Crystal record: IrAg2Cu (R3m)

This crystal was built from IrCo2Cu (R3m; itself made from Co by substitution) by replacing Co by Ag.

We optimised the atoms and lattice with plane-wave PBEsol in VASP, keeping the symmetry. For comparison we relaxed it with the machine-learned potential PET-OMat-S.

Computing times, on virtual CPUs of a shared server
Method | k-points | One run
PBEsol (VASP) | 15×15×15 | 1.8 min on 2 CPUs
TPSS (VASP) | 15×15×15 | 4 min on 4 CPUs
PET-OMat-S | n/a | under 1 s on 1 CPU
One run is the wall time to compute the 4-atom cell from scratch, at fixed geometry with those k-points, plus any analysis of its bands, orbitals and charges, which differs between methods.

The plasma energy is the unscreened one, from the bands' slopes on the Fermi surface, which was sampled on a fine grid of its own, and not on the k-mesh. It is not the plasmon's energy, which is shifted by transitions between bands. Among metals that have been measured, Drude fits to optical data mostly come within 10% of such values for simple and noble metals. They are up to about 40% lower for transition metals and their compounds, and lower still for strongly correlated ones. The mean over directions is a root mean square. Spin-orbit coupling can matter with Ir: in tests on metals with 5d elements, it lowered the plasma energy by 5% typically and 17% at most. The product ρλ of resistivity and mean free path follows from the Fermi surface alone, which was sampled on a fine grid of its own, and not on the k-mesh. It assumes one mean free path λ for all electrons, and gives neither ρ nor λ by itself. The smaller it is, the less resistivity a thin film's or wire's surfaces add. As a guide to real films it is rough: among metals that have been measured, fits to resistivity against thickness match it for some, and are larger for most, at times tenfold. The mean over directions is a harmonic one. Spin-orbit coupling can matter with Ir: in tests on W and Pt, it raised ρλ by 10 to 25%.

The crystal is trigonal (R3m). Its primitive cell in POSCAR format:
IrAg2Cu
1.0
1.3678 2.3691 0
-1.3678 2.3691 0
0 -1.5794 9.0192
Ag Cu Ir
2 1 1
Direct
0.2512 0.2512 0.7535
0.4952 0.4952 0.4855
0.7481 0.7481 0.2444
0.0055 0.0055 0.0166

At 0 K, PET-OMat-S finds no imaginary vibration in a supercell of 64 atoms. In PBEsol it is unstable against its elements.

Formation energy (eV/atom): PBEsol gives 0.155, PET-OMat-S gives 0.153
Volume per atom (Å³): PBEsol gives 14.61, PET-OMat-S gives 15.33
Drude plasma energy (mean over directions), in eV: PBEsol gives 6.26
Resistivity times mean free path, ρλ (mean over directions), in 10⁻¹⁶ Ω m²: PBEsol gives 9.79

It has no band gap in PBEsol, and the states at the Fermi level are mainly Ir d.